Relaxed structures: OsSe2

Films of OsSe2 with (010) faces were cut to different thicknesses. Each has the bulk's composition, and bare surfaces. The in-plane lattice was held at the bulk's, and all atoms relaxed.

The (010) surface of OsSe2 (Pnnm), 6.0 Å film, relaxed in PBEsol (VASP):
6
Lattice="3.8002 0 0 0 4.8428 0 0 0 17.5077" pbc="T T F"
Se 0 3.721 6.436
Os 1.9 2.473 7.384
Se 0 1.07 8.011
Se 1.9 3.491 9.497
Os 0 0.052 10.124
Se 1.9 1.3 11.072

The (010) surface of OsSe2 (Pnnm), 8.9 Å film, relaxed in PBEsol (VASP):
9
Lattice="3.8002 0 0 0 4.8428 0 0 0 20.4861" pbc="T T F"
Se 0 3.746 6.447
Os 1.9 2.503 7.366
Se 0 1.064 8.004
Se 1.9 3.484 9.471
Os 0 0 10.243
Se 1.9 1.359 11.015
Se 0 3.779 12.482
Os 1.9 2.34 13.12
Se 0 1.097 14.039

The (010) surface of OsSe2 (Pnnm), 11.9 Å film, relaxed in PBEsol (VASP):
12
Lattice="3.8002 0 0 0 4.8428 0 0 0 23.4645" pbc="T T F"
Se 0 3.746 6.456
Os 1.9 2.497 7.366
Se 0 1.057 7.998
Se 1.9 3.468 9.472
Os 0 4.826 10.23
Se 1.9 1.356 11.017
Se 0 3.777 12.448
Os 1.9 2.405 13.234
Se 0 1.047 13.993
Se 1.9 3.479 15.466
Os 0 0.075 16.099
Se 1.9 1.324 17.009

The (010) surface of OsSe2 (Pnnm), 14.9 Å film, relaxed in PBEsol (VASP):
15
Lattice="3.8002 0 0 0 4.8428 0 0 0 26.4429" pbc="T T F"
Se 0 3.753 6.449
Os 1.9 2.507 7.365
Se 0 1.067 7.998
Se 1.9 3.478 9.471
Os 0 4.836 10.232
Se 1.9 1.366 11.013
Se 0 3.794 12.45
Os 1.9 2.421 13.221
Se 0 1.049 13.992
Se 1.9 3.477 15.43
Os 0 0.006 16.211
Se 1.9 1.364 16.972
Se 0 3.776 18.445
Os 1.9 2.335 19.078
Se 0 1.09 19.993
